Relaxed structures: ScTiSi

In ScTiSi, a fraction x of the Si atoms was replaced by Ge. Every composition used one cell of 12 atoms with 4 of these sites, and the atoms and the lattice relaxed.

ScTiSi (P4/nmm), relaxed in vdW-DF3-opt2 (Quantum ESPRESSO):
{"group": "P4/nmm", "origin": 2, "cell": {"a": 3.853, "c": 7.195}, "sites": [["Sc", "2c", 0.25, 0.25, 0.6544], ["Si", "2c", 0.25, 0.25, 0.2594], ["Ti", "2a", 0.25, 0.75, 0]]}

ScTiSi (P4/nmm), relaxed in optB86b-vdW (VASP):
{"group": "P4/nmm", "origin": 2, "cell": {"a": 3.857, "c": 7.2}, "sites": [["Sc", "2c", 0.25, 0.25, 0.3454], ["Si", "2c", 0.25, 0.25, 0.7408], ["Ti", "2a", 0.25, 0.75, 0]]}

ScTiSi (P4/nmm), relaxed in r2SCAN+SOC (our DFT code):
{"group": "P4/nmm", "origin": 2, "cell": {"a": 3.883, "c": 7.209}, "sites": [["Sc", "2c", 0.25, 0.25, 0.6558], ["Si", "2c", 0.25, 0.25, 0.2572], ["Ti", "2a", 0.25, 0.75, 0]]}

ScTiSi (P4/nmm), relaxed in HSE06 (our DFT code):
{"group": "P4/nmm", "origin": 2, "cell": {"a": 3.88, "c": 7.188}, "sites": [["Sc", "2c", 0.25, 0.25, 0.6561], ["Si", "2c", 0.25, 0.25, 0.2561], ["Ti", "2a", 0.25, 0.75, 0]]}

Sc4Ti4Si3Ge (I4mm), relaxed in r2SCAN+SOC (our DFT code):
{"group": "I4mm", "cell": {"a": 5.497, "c": 14.461}, "sites": [["Ge", "2a", 0, 0, 0.1187], ["Sc", "2a", 0, 0, 0.422], ["Sc", "2a", 0, 0, 0.9209], ["Sc", "4b", 0, 0.5, 0.0776], ["Si", "2a", 0, 0, 0.6217], ["Si", "4b", 0, 0.5, 0.3789], ["Ti", "8c", 0.2494, 0.2494, 0.7509]]}

Sc2Ti2SiGe (Imma), relaxed in vdW-DF3-opt2 (Quantum ESPRESSO):
{"group": "Imma", "cell": {"a": 5.458, "b": 5.459, "c": 14.461}, "sites": [["Ge", "4e", 0, 0.25, 0.8675], ["Sc", "4e", 0, 0.25, 0.1731], ["Sc", "4e", 0, 0.25, 0.6719], ["Si", "4e", 0, 0.25, 0.3704], ["Ti", "8f", 0.2492, 0, 0.5]]}

Sc2Ti2SiGe (Imma), relaxed in optB86b-vdW (VASP):
{"group": "Imma", "cell": {"a": 5.474, "b": 5.474, "c": 14.494}, "sites": [["Ge", "4e", 0, 0.25, 0.3826], ["Sc", "4e", 0, 0.25, 0.0769], ["Sc", "4e", 0, 0.25, 0.5786], ["Si", "4e", 0, 0.25, 0.8794], ["Ti", "8g", 0.25, 0.0013, 0.75]]}

Sc2Ti2SiGe (Imma), relaxed in r2SCAN+SOC (our DFT code):
{"group": "Imma", "cell": {"a": 5.503, "b": 5.503, "c": 14.506}, "sites": [["Ge", "4e", 0, 0.25, 0.3684], ["Sc", "4e", 0, 0.25, 0.1711], ["Sc", "4e", 0, 0.25, 0.6723], ["Si", "4e", 0, 0.25, 0.8714], ["Ti", "8f", 0.2488, 0, 0]]}

Sc2Ti2SiGe (Imma), relaxed in HSE06 (our DFT code):
{"group": "Imma", "cell": {"a": 5.502, "b": 5.503, "c": 14.465}, "sites": [["Ge", "4e", 0, 0.25, 0.881], ["Sc", "4e", 0, 0.25, 0.0792], ["Sc", "4e", 0, 0.25, 0.5778], ["Si", "4e", 0, 0.25, 0.3779], ["Ti", "8g", 0.25, 0.0013, 0.25]]}

Sc4Ti4SiGe3 (I4mm), relaxed in r2SCAN+SOC (our DFT code):
{"group": "I4mm", "cell": {"a": 5.509, "c": 14.55}, "sites": [["Ge", "2a", 0, 0, 0.382], ["Ge", "4b", 0, 0.5, 0.1187], ["Sc", "2a", 0, 0, 0.0774], ["Sc", "2a", 0, 0, 0.5786], ["Sc", "4b", 0, 0.5, 0.421], ["Si", "2a", 0, 0, 0.8788], ["Ti", "8c", 0.2494, 0.2494, 0.7509]]}

ScTiGe (P4/nmm), relaxed in vdW-DF3-opt2 (Quantum ESPRESSO):
{"group": "P4/nmm", "origin": 2, "cell": {"a": 3.866, "c": 7.268}, "sites": [["Ge", "2c", 0.25, 0.25, 0.2649], ["Sc", "2c", 0.25, 0.25, 0.6558], ["Ti", "2a", 0.25, 0.75, 0]]}

ScTiGe (P4/nmm), relaxed in optB86b-vdW (VASP):
{"group": "P4/nmm", "origin": 2, "cell": {"a": 3.885, "c": 7.296}, "sites": [["Ge", "2c", 0.25, 0.25, 0.265], ["Sc", "2c", 0.25, 0.25, 0.6565], ["Ti", "2a", 0.25, 0.75, 0]]}

ScTiGe (P4/nmm), relaxed in r2SCAN+SOC (our DFT code):
{"group": "P4/nmm", "origin": 2, "cell": {"a": 3.899, "c": 7.298}, "sites": [["Ge", "2c", 0.25, 0.25, 0.2634], ["Sc", "2c", 0.25, 0.25, 0.6574], ["Ti", "2a", 0.25, 0.75, 0]]}

ScTiGe (P4/nmm), relaxed in HSE06 (our DFT code):
{"group": "P4/nmm", "origin": 2, "cell": {"a": 3.901, "c": 7.279}, "sites": [["Ge", "2c", 0.25, 0.25, 0.738], ["Sc", "2c", 0.25, 0.25, 0.3421], ["Ti", "2a", 0.25, 0.75, 0]]}
